Computed properties of TiNb2Sn (Ama2)

The starting structure is a calculated one from the Open Quantum Materials Database.

Method
r2SCAN: meta-GGA DFT (our DFT code), gave the structure
HSE06: hybrid DFT (our DFT code), at the r2SCAN geometry
PBEsol: plane-wave DFT (our DFT code), relaxed for itself
SevenNet-0: machine-learned potential, relaxed for itself

Computing times, on virtual CPUs of a shared AMD EPYC server
Method | k-points | One run
r2SCAN (our DFT code) | 8×8×8 | 2.8 min on 1 CPU
PBEsol (our DFT code) | 8×8×8 | 1.9 min on 1 CPU
revTPSS (VASP) | 8×8×8 | not given
HSE06 (our DFT code) | 7×7×7 | 2.6 min on 8 CPUs
HSE03 (our DFT code) | 7×7×7 | 1.9 min on 8 CPUs
SevenNet-0 | n/a | under 1 s on 1 CPU
PBEsol+DMFT (w2dynamics) | 6×6×6 | not given
One run is the wall time to compute the 8-atom cell from scratch, at fixed geometry with those k-points, plus any analysis of its bands, orbitals and charges, which differs between methods. DMFT's k-points and times are for primitive cells, which can have fewer atoms, and one run covers its bands and all the iterations of its loop.

HSE06 tends to make a metal's bands too wide and its moments too large, so a GGA is often nearer to measurement. The density of states is a broadened average over interpolated bands, and can be 20% or more from the value at the Fermi level itself.

Structure
data_TiNb2Sn
_symmetry_space_group_name_H-M 'Ama2'
_symmetry_Int_Tables_number 40
_cell_length_a 5.237
_cell_length_b 7.46
_cell_length_c 7.534
_cell_angle_alpha 90
_cell_angle_beta 90
_cell_angle_gamma 90
loop_
_atom_site_label
_atom_site_fract_x
_atom_site_fract_y
_atom_site_fract_z
Ti1 0.75 0.131 0.0027
Nb1 0 0 0.6119
Nb2 0.25 0.1202 0.245
Sn1 0.25 0.2426 0.8705

Properties
Property | Method and value
Formation energy (eV/atom) | r2SCAN gives −0.260, PBEsol gives −0.264, SevenNet-0 gives −0.257
Volume per atom (Å³) | r2SCAN gives 18.40, PBEsol gives 17.91, SevenNet-0 gives 18.64
Bulk modulus (GPa) | SevenNet-0 gives 152
Density of states at E_F (states/eV per atom) | r2SCAN gives 1.39, HSE06 gives 1.09, PBEsol gives 1.52

It has no band gap in r2SCAN, and the states at the Fermi level are mainly Nb d and Ti d. It has none in HSE06 or HSE03 either. Dynamical mean-field theory (PBEsol+DMFT in w2dynamics; U = 3 eV and J = 0.48 eV on Nb d; U = 3.7 eV and J = 0.57 eV on Ti d) describes the paramagnet at 600 K. Such results depend on U and J. The paramagnet is a Fermi liquid. It has a mass enhancement of 1.2 and no large unscreened d moment.

Stability
At 0 K, PBEsol finds almost no stiffness against one strain.